Relaxed structures: BaSrTi2O6

A uniaxial stress strained BaSrTi2O6 along [111]. Positive strain is tensile. The atoms and the rest of the lattice relaxed, so that the only stress is the imposed one.

BaSrTi2O6 (Fm-3m), -1.5% uniaxial strain along [111], relaxed in PBEsol (GPAW):
{"group": "R-3m", "cell": {"a": 5.595, "c": 13.452}, "sites": [["Ba", "3a", 0, 0, 0], ["O", "9d", 0, 0.5, 0.5], ["O", "9e", 0, 0.5, 0], ["Sr", "3b", 0, 0, 0.5], ["Ti", "6c", 0, 0, 0.25]]}

BaSrTi2O6 (Fm-3m), -3% uniaxial strain along [111], relaxed in PBEsol (GPAW):
{"group": "R-3m", "cell": {"a": 5.616, "c": 13.247}, "sites": [["Ba", "3a", 0, 0, 0], ["O", "9d", 0, 0.5, 0.5], ["O", "9e", 0, 0.5, 0], ["Sr", "3b", 0, 0, 0.5], ["Ti", "6c", 0, 0, 0.25]]}

BaSrTi2O6 (Fm-3m), -4.5% uniaxial strain along [111], relaxed in PBEsol (GPAW):
{"group": "R-3m", "cell": {"a": 5.638, "c": 13.042}, "sites": [["Ba", "3a", 0, 0, 0], ["O", "9d", 0, 0.5, 0.5], ["O", "9e", 0, 0.5, 0], ["Sr", "3b", 0, 0, 0.5], ["Ti", "6c", 0, 0, 0.2501]]}

BaSrTi2O6 (Fm-3m), -4.5% uniaxial strain along [111], other dimensions held, relaxed in PBEsol (GPAW):
{"group": "R-3m", "cell": {"a": 5.575, "c": 13.042}, "sites": [["Ba", "3a", 0, 0, 0], ["O", "9d", 0, 0.5, 0.5], ["O", "9e", 0, 0.5, 0], ["Sr", "3b", 0, 0, 0.5], ["Ti", "6c", 0, 0, 0.2501]]}
